Tetragonal ZrPd2In5 from first principles

This crystal was built from ZrNi2Al5 (I4/mmm) by replacing Al by In, then replacing Ni by Pd.

PBEsol: plane-wave DFT (VASP), gave the structure
PET-OMat-S: machine-learned potential, relaxed for itself

Computing times, on virtual CPUs of a shared Intel Xeon server
Method | k-points | One run
PBEsol (VASP) | 9×9×9 | not given
r2SCAN (GPAW) | 9×9×9 | 33 min on 8 CPUs
rMS-RPBEl (VASP) | 9×9×9 | not given
RPA@r2SCAN (VASP) | n/a | not given
PET-OMat-S | n/a | under 1 s on 1 CPU
One run is the wall time to compute the 8-atom cell from scratch, at fixed geometry with those k-points, plus any analysis of its bands, orbitals and charges, which differs between methods. The RPA's time for a cell covers about twenty starts of its program, on the primitive cell and several k-meshes, which count as one run.

The density of states is a broadened average over interpolated bands, and can be 20% or more from the value at the Fermi level itself.

{"space_group": "I4/mmm (No. 139)", "abc_angstrom": [4.389, 4.389, 16.172], "angles": [90, 90, 90], "sites": [["In", "2b", 0, 0, 0.5], ["In", "8g", 0, 0.5, 0.1412], ["Pd", "4e", 0, 0, 0.2423], ["Zr", "2a", 0, 0, 0]]}

Property | Method and value
Formation energy (eV/atom) | PBEsol gives −0.417, PET-OMat-S gives −0.366
Volume per atom (Å³) | PBEsol gives 19.47, PET-OMat-S gives 20.62
Bulk modulus (GPa) | PET-OMat-S gives 80
Density of states at E_F (states/eV per atom) | PBEsol gives 0.27

It has no band gap in PBEsol, and the states at the Fermi level are mainly Pd d, Zr d and In p.

At 0 K, PET-OMat-S finds no imaginary vibration in a supercell of 32 atoms. The RPA's numerical error is about 5 meV per atom in a crystal with a clear gap and 15 in one without, or at times three times that, so it doesn't resolve smaller differences. In RPA@r2SCAN (VASP), at the PBEsol geometry and so with some strain energy, this crystal's formation energy from the elements is −0.460 eV/atom.